Crystal record: Sn4SeSO6 (R3m)

Sn4SeSO6 was built from SnS2 (Fd-3m) by replacing 75% of the S by Se in an ordered pattern, then replacing Se by O, then replacing 50% of the S by Se in an ordered pattern.

How was it computed?
The geometry is from r2SCAN (VASP, 520 eV cutoff) under symmetry constraints. Single-point runs followed with the hybrid HSE06@PBE (GPAW). Values from PBEsol (Quantum ESPRESSO) follow a separate relaxation.

Computing times, on virtual CPUs of a shared Intel Xeon server
Method | k-points | One run
r2SCAN (VASP) | 5×5×5 | not given
r2SCAN (GPAW) | 5×5×5 | 15 min on 8 CPUs
PBEsol (Quantum ESPRESSO) | 5×5×5 | not given
r2SCAN+D3(BJ) (VASP) | 5×5×5 | not given
HSE06@PBE (GPAW) | 3×3×3 | 4.2 min on 4 CPUs
One run is the wall time to compute the 12-atom cell from scratch, at fixed geometry with those k-points, plus any analysis of its bands, orbitals and charges, which differs between methods.

The formation energy's elemental references include the S8 molecule.

Where are the atoms?
The crystal is trigonal (R3m). Its primitive cell in extended XYZ format, in Å:
12
Lattice="4.5203 0.2814 4.5203 -0.2814 -4.5203 4.5203 4.5203 -4.5203 -0.2814" pbc="T T T"
O 3.442 -3.442 5.367
O 5.367 -3.442 3.442
O 3.442 -5.367 3.442
O 3.115 -3.115 1.184
O 1.184 -3.115 3.115
O 3.115 -1.184 3.115
Se 5.759 -5.759 5.759
S 0.882 -0.882 0.882
Sn 5.541 -5.541 3.133
Sn 3.276 -3.276 3.276
Sn 3.133 -5.541 5.541
Sn 5.541 -3.133 5.541

What does the calculation predict?
Property | Method and value
Band gap (eV) | r2SCAN gives 2.14, HSE06@PBE gives 2.73, PBEsol gives 1.63
Formation energy (eV/atom) | r2SCAN gives −1.339, PBEsol gives −1.255
Volume per atom (Å³) | r2SCAN gives 16.83, PBEsol gives 16.72
Harmonic-mean electron mass (m_e) | r2SCAN gives 0.287, PBEsol gives 0.268

In r2SCAN the gap is indirect; the valence edge is mainly O p and Se p.

What is known of its stability?
At 0 K, the machine-learned potential MACE-MPA-0 finds no imaginary vibration at the zone centre.